Crystal record: Hf9Ru4Fe (P63/mmc)

The starting structure is that of Hf9Re4Ni (P63/mmc), with Ni replaced by Fe, and Re replaced by Ru.

VASP relaxed the atoms and the lattice in PBE, with PBE PAW potentials (Fe_pv, Ru_pv, Hf_pv), a 520 eV cutoff, Gaussian smearing of 0.1 eV and 4×4×3 k-points along the computed cell's own vectors. The spins are collinear and spin–orbit coupling is left out, so no moment has an orbital part. An atom's moment is the part within a sphere round it, so the atoms' moments needn't add up to the cell's.

Computing times, on virtual CPUs of a shared Intel Xeon server
Method | k-points | Work | Runs | Total CPU time
PBE (VASP) | 4×4×3 | 1 cell of 28 atoms, relaxed | 3 | 3.5 h
A total includes any relaxation, mostly from another method's geometry, and further runs for band edges, spin states, other properties or references, whose cells and meshes can differ.

The PBE formation energy is against the pure elements, each relaxed by the same method, and has no fitted corrections. In a test on known compounds, such values lay typically 0.05 eV per atom from measured enthalpies, and over 0.18 in one case of ten. It doesn't show whether the crystal is stable against other compounds.

The crystal is hexagonal (P63/mmc). Its 28-atom cell in extended XYZ format, in Å:
28
Lattice="8.358 0 0 -4.179 7.2382 0 0 0 8.677" pbc="T T T"
Fe 0 4.825 2.169
Fe 4.179 2.413 6.508
Ru 6.941 0.818 2.169
Ru 4.179 5.602 2.169
Ru 1.417 0.818 2.169
Ru -2.762 6.42 6.508
Ru 0 1.636 6.508
Ru 2.762 6.42 6.508
Ru 0 0 4.338
Ru 0 0 0
Hf -1.689 5.801 3.805
Hf 0 2.875 3.805
Hf 1.689 5.801 3.805
Hf 5.868 1.438 4.872
Hf 4.179 4.363 4.872
Hf 2.49 1.438 4.872
Hf 5.868 1.438 8.143
Hf 4.179 4.363 8.143
Hf 2.49 1.438 8.143
Hf -1.689 5.801 0.534
Hf 0 2.875 0.534
Hf 1.689 5.801 0.534
Hf 2.621 3.312 2.169
Hf 4.179 0.614 2.169
Hf 5.737 3.312 2.169
Hf 1.558 3.926 6.508
Hf 0 6.624 6.508
Hf -1.558 3.926 6.508

Spin moments in μB, in the same order of atoms:
PBE: 0.00 0.00 0.00 0.00 0.00 0.00 0.00 0.00 0.00 0.00 0.00 0.00 0.00 0.00 0.00 0.00 0.00 0.00 0.00 0.00 0.00 0.00 0.00 0.00 0.00 0.00 0.00 0.00

Property | Method and value
Net spin moment of the 28-atom cell | PBE gives 0.00 μB
Formation energy | PBE gives −0.388 eV/atom
Volume | PBE gives 18.75 Å³ per atom

In PBE the state given has no atom with a moment of 0.1 μB or more, and no gap or one of under 0.1 eV. Its spins started with sizes of 3 μB on Fe. The crystal was first relaxed from a start with parallel spins, and one other pattern of signs was then tried at that geometry. That ended with much the same moments as the first. An order that wasn't tried may lie lower. The relaxation kept the symmetry of the atoms and their starting spins. Any distortions of under 0.02 Å were then averaged out.